Crystal record: SrCdYTaO6 (F-43m)

SrCdYTaO6 was derived from BaMgLaTaO6 (F-43m) by replacing La by Y, then replacing Ba by Sr, then replacing Mg by Cd.

The geometry is from HSE06 (VASP, 520 eV cutoff) under symmetry constraints. Single-point runs followed with PBEsol+SOC (VASP). Values from r2SCAN (VASP) and the machine-learned potential SevenNet-0 follow a separate relaxation.

Computing times, on virtual CPUs of a shared AMD EPYC server
Method | k-points | One run
HSE06 (VASP) | 3×3×3 | not given
r2SCAN (VASP) | 5×5×5 | not given
PBEsol+SOC (VASP) | 5×5×5 | not given
SCAN+rVV10 (VASP) | 5×5×5 | not given
SCAN (GPAW) | 5×5×5 | 7.4 min on 2 CPUs
B3LYP (Quantum ESPRESSO) | 3×3×3 | not given
SevenNet-0 | n/a | under 1 s on 1 CPU
One run is the wall time to compute the 10-atom cell from scratch, at fixed geometry with those k-points, plus any analysis of its bands, orbitals and charges, which differs between methods. Semilocal runs correct the energies, forces and stresses of HSE06 (VASP) for a coarse k-mesh, and a single run's time leaves them out.

A machine-learned potential finds that this structure, once disturbed, distorts and gains at least 329 meV per atom. The HSE06 k-mesh is coarse, which can put its gap about 0.05 eV off.

data_SrCdYTaO6
_symmetry_space_group_name_H-M 'F-43m'
_symmetry_Int_Tables_number 216
_cell_length_a 8.225
_cell_length_b 8.225
_cell_length_c 8.225
_cell_angle_alpha 90
_cell_angle_beta 90
_cell_angle_gamma 90
loop_
_atom_site_label
_atom_site_fract_x
_atom_site_fract_y
_atom_site_fract_z
O1 0.0131 0.25 0.75
Cd1 0.25 0.25 0.25
Sr1 0 0 0
Y1 0 0 0.5
Ta1 0.25 0.25 0.75

Ta has 6 O at 1.95 Å; Cd has 6 O at 2.16 Å.

Property | HSE06 | r2SCAN | PBEsol+SOC | SevenNet-0
Band gap (eV) | 3.62 | 2.51 | 1.94 | n/a
Formation energy (eV/atom) | −2.509 | −2.693 | n/a | n/a
Volume per atom (Å³) | 13.91 | 13.97 | n/a | 14.41
Harmonic-mean electron mass (m_e) | 0.805 | 0.850 | 0.795 | n/a
Harmonic-mean hole mass (m_e) | 0.60 | n/a | 0.60 | n/a
Highest TO phonon at Γ (cm⁻¹) | n/a | n/a | n/a | 865

In HSE06 the gap is indirect; the conduction edge is mainly Y d.

At 0 K, PBEsol in the program VASP finds it unstable, with imaginary vibration at the zone centre (down to 317i cm⁻¹).